Relaxed structures: CdF2

The outermost plane of F on both faces of a (111) film of CdF2 was replaced by H, Cl or Br. The film has 9 atoms in its cell. They relaxed, at the in-plane lattice that an earlier step gave it.

A (111) film of CdF2, about 10 Å thick, relaxed in PBE:
9
Lattice="3.876 0 0 -1.938 3.3567 0 0 0 20.9119" pbc="T T F"
F 0 0 6.489
Cd 1.938 1.119 7.29
F 0 2.238 8.079
F 1.938 1.119 9.665
Cd 0 2.238 10.456
F 0 0 11.247
F 0 2.238 12.833
Cd 0 0 13.622
F 1.938 1.119 14.423

A (111) film of CdF2, about 10 Å thick, with H for the outermost F, relaxed in PBE:
9
Lattice="3.876 0 0 -1.938 3.3567 0 0 0 20.9336" pbc="T T F"
H 0 0 6.601
Cd 1.938 1.119 7.278
F 0 2.238 8.088
F 1.938 1.119 9.667
Cd 0 2.238 10.467
F 0 0 11.266
F 0 2.238 12.846
Cd 0 0 13.655
H 1.938 1.119 14.333

A (111) film of CdF2, about 10 Å thick, with Cl for the outermost F, relaxed in PBE:
9
Lattice="3.876 0 0 -1.938 3.3567 0 0 0 20.9336" pbc="T T F"
Cl 0 0 5.864
Cd 1.938 1.119 7.274
F 0 2.238 8.113
F 1.938 1.119 9.659
Cd 0 2.238 10.467
F 0 0 11.274
F 0 2.238 12.821
Cd 0 0 13.659
Cl 1.938 1.119 15.07

A (111) film of CdF2, about 10 Å thick, with Br for the outermost F, relaxed in PBE:
9
Lattice="3.876 0 0 -1.938 3.3567 0 0 0 20.9336" pbc="T T F"
Br 0 0 5.651
Cd 1.938 1.119 7.272
F 0 2.238 8.116
F 1.938 1.119 9.657
Cd 0 2.238 10.467
F 0 0 11.277
F 0 2.238 12.818
Cd 0 0 13.662
Br 1.938 1.119 15.282
